Computed properties of Li4Bi4SeS3 (Cm)

This crystal was derived from LiSbS (P21/m) by replacing Sb by Bi, then replacing 25% of the S by Se in an ordered pattern.

VASP relaxed the cell in r2SCAN, with PBE PAW potentials (Li_sv, S, Se, Bi_d), a 520 eV cutoff, Gaussian smearing of 0.02 eV. A copy was also relaxed with PBEsol (GPAW), the machine-learned potential PET-OMAD-S+D3(BJ) and SOGGA (VASP).

Computing times, on virtual CPUs of a shared Intel Xeon server
Method | k-points | One run
r2SCAN (VASP) | 5×5×4 | not given
PBEsol (GPAW) | 5×5×4 | 3.3 min on 2 CPUs
SOGGA (VASP) | 5×5×4 | not given
LAK (VASP) | 5×5×4 | not given
ωB97X (VASP) | 3×3×2 | not given
HSE06 (VASP) | 3×3×2 | not given
PET-OMAD-S+D3(BJ) | n/a | under 1 s on 1 CPU
One run is the wall time to compute the 12-atom cell from scratch, at fixed geometry with those k-points, plus any analysis of its bands, orbitals and charges, which differs between methods.

The formation energy's elemental references include the S8 molecule. SOGGA is a GGA for solids, which keeps the gradient expansion to second order.

The crystal is monoclinic (Cm). Its primitive cell in extended XYZ format, in Å:
12
Lattice="-4.6545 -4.5558 -0.0706 4.6545 -4.5558 0.0706 -4.7089 0 7.146" pbc="T T T"
Li -3.65 -5.695 7.129
Li -3.466 -5.695 -0.046
Li -5.87 -7.917 7.085
Li -5.87 -3.472 7.085
Se -1.225 -1.139 1.043
S -1.201 -5.695 1.005
S -3.531 -3.411 6.125
S -3.531 -7.979 6.125
Bi -5.673 -5.695 3.626
Bi -1.025 -5.695 3.554
Bi -3.614 -3.43 3.574
Bi 1.04 -3.404 3.645

Li has 3 S at 2.46 to 2.53 and 1 Se at 2.58 to 2.63 Å.

Property | Method and value
Formation energy (eV/atom) | r2SCAN gives −0.809, PBEsol gives −0.686, PET-OMAD-S+D3(BJ) gives −0.746, SOGGA gives −0.654
Volume per atom (Å³) | r2SCAN gives 25.51, PBEsol gives 24.67, PET-OMAD-S+D3(BJ) gives 22.34, SOGGA gives 23.74

It has no band gap in r2SCAN.

At 0 K, PET-OMAD-S+D3(BJ) finds a vibration that is very soft or unstable.